Crystal record: LaLuCO (R3m)

The starting structure is that of LuN (Fm-3m), with half of the Lu replaced by La and N replaced by equal parts of C and O in one ordered arrangement.

How was it computed?
VASP relaxed the cell in PBEsol, with PBE PAW potentials (C, O, La, Lu), a 520 eV cutoff, Gaussian smearing of 0.02 eV, at least 30 steps in each loop of a response to a field. A copy was also relaxed with the machine-learned potential SevenNet-0 and r2SCAN (VASP).

Computing times, on virtual CPUs of a shared server
Method | k-points | One run
PBEsol (VASP) | 9×9×9 | 97 s on 1 CPU
r2SCAN (VASP) | 9×9×9 | 3.5 min on 2 CPUs
SevenNet-0 | n/a | under 1 s on 1 CPU
One run is the wall time to compute the 4-atom cell from scratch, at fixed geometry with those k-points, plus any analysis of its bands, orbitals and charges, which differs between methods.

The formation energy's elemental references include diamond-cubic C.

Where are the atoms?
The crystal is trigonal (R3m). Its primitive cell in POSCAR format:
LaLuCO
1.0
0 3.076 1.7759
0 0 3.5518
5.8669 1.0253 -1.7759
C O La Lu
1 1 1 1
Direct
0.7563 0.4875 0.7312
0.2387 0.5226 0.2839
0.0052 0.9896 0.9844
0.4998 0.0003 0.5005

La has 3 C at 2.53 and 3 O at 2.70 Å; Lu has 3 C at 2.46 and 3 O at 2.41 Å.

What does the calculation predict?
Band gap (eV): PBEsol gives 0.00, r2SCAN gives 0.39
Formation energy (eV/atom): PBEsol gives −1.597, SevenNet-0 gives −1.659, r2SCAN gives −1.807
Volume per atom (Å³): PBEsol gives 16.02, SevenNet-0 gives 16.57, r2SCAN gives 16.53
Bulk modulus (GPa): SevenNet-0 gives 112
Highest TO phonon at Γ (cm⁻¹): PBEsol gives 530, SevenNet-0 gives 492

It has no band gap in PBEsol.

What is known of its stability?
At 0 K, PBEsol finds it unstable, with imaginary vibration at the zone centre (down to 159i cm⁻¹), though local-orbital PBE in the program CP2K finds no imaginary vibration at the zone centre.